Crystal record: RbNbSe3 (Cmc21)

This crystal was built from RbNbS3 (Cmc21) by replacing S by Se.

Method
ABINIT relaxed the cell in PBEsol, with JTH v2.0 PAW datasets, a 16 Ha cutoff and 0.1 eV Gaussian smearing. A copy was also relaxed with the machine-learned potential PET-OMat-S and r2SCAN (VASP).

Computing times, on virtual CPUs of a shared Intel Xeon server
Method | k-points | One run
PBEsol (ABINIT) | 6×6×6 | 4.6 min on 16 CPUs
r2SCAN-L (VASP) | 6×6×6 | not given
r2SCAN (VASP) | 6×6×6 | not given
HSE06 (our DFT code) | 3×3×3 | not given
PET-OMat-S | n/a | under 1 s on 1 CPU
One run is the wall time to compute the 10-atom cell from scratch, at fixed geometry with those k-points, plus any analysis of its bands, orbitals and charges, which differs between methods.

Properties
Property | PBEsol | PET-OMat-S | r2SCAN
Formation energy (eV/atom) | −0.939 | −0.940 | −1.137
Volume per atom (Å³) | 27.46 | 30.95 | 29.58

It has no band gap in PBEsol.

Stability
At 0 K, PET-OMat-S finds a vibration that is very soft or unstable.

Structure
The crystal is orthorhombic (Cmc21). Its primitive cell in extended XYZ format, in Å:
10
Lattice="3.6706 -6.2131 0 3.6706 6.2131 0 0 0 6.0193" pbc="T T T"
Se 3.671 2.071 2.308
Se 3.671 -2.071 5.318
Se 5.453 1.073 5.614
Se 1.888 -1.073 2.605
Se 1.888 1.073 5.614
Se 5.453 -1.073 2.605
Rb 3.671 4.253 5.514
Rb 3.671 -4.253 2.504
Nb 3.671 0.378 4.062
Nb 3.671 -0.378 1.052